Crystal record: NaInSi (P4/nmm)

NaInSi was built from NaAlSi (P4/nmm) by replacing Al by In.

The geometry is from PBEsol (VASP, 450 eV cutoff) under symmetry constraints. Values from the machine-learned potential PET-OMAD-S follow a separate relaxation.

Computing times, on virtual CPUs of a shared Intel Xeon server
Method | k-points | One run
PBEsol (VASP) | 8×8×5 | 60 s on 1 CPU
MS2 (VASP) | 8×8×5 | 4.1 min on 1 CPU
PET-OMAD-S | n/a | under 1 s on 1 CPU
One run is the wall time to compute the 6-atom cell from scratch, at fixed geometry with those k-points, plus any analysis of its bands, orbitals and charges, which differs between methods.

PBEsol: This metal's shear constants change too much with the k-mesh or smearing to give. The thermal expansion is from quasi-harmonic theory to first order, for the perfect crystal. Against 85 measured crystals, PBEsol's mean coefficient was typically 8% off in insulators and 12% in metals, mostly too low, and one time in ten a quarter off or more. The phonons were computed in supercells, with k-meshes of their own and a smearing of 0.3 eV. The learned potential's expansion is only a rough guide: typically 10% off PBEsol's, and at times a third or more. A metal's electrons add a small part, which the learned potential leaves out. Against 17 measured crystals, PBEsol was typically 15% off along one axis, and one time in ten a third off or more. The c axis is each cell's own axis of highest symmetry.

The crystal is tetragonal (P4/nmm). Its primitive cell in fractional coordinates:
a, b, c = 4.424, 4.424, 7.418 Å; α, β, γ = 90°, 90°, 90°
Na 0.5 0 0.6378
Na 0 0.5 0.3622
In 0 0 0
In 0.5 0.5 0
Si 0.5 0 0.2277
Si 0 0.5 0.7723

Formation energy (eV/atom): PBEsol gives 0.050, PET-OMAD-S gives 0.052
Volume per atom (Å³): PBEsol gives 24.20, PET-OMAD-S gives 24.39
Mean linear thermal expansion coefficient at 300 K (10⁻⁶/K): PBEsol gives 23.8, PET-OMAD-S gives 24.4
Thermal expansion coefficient across the c axis at 300 K (10⁻⁶/K): PBEsol gives 23.4, PET-OMAD-S gives 25.1

It has no band gap in PBEsol.

At 0 K, PBEsol finds no imaginary vibration at the zone centre. In PBEsol it is unstable against its elements.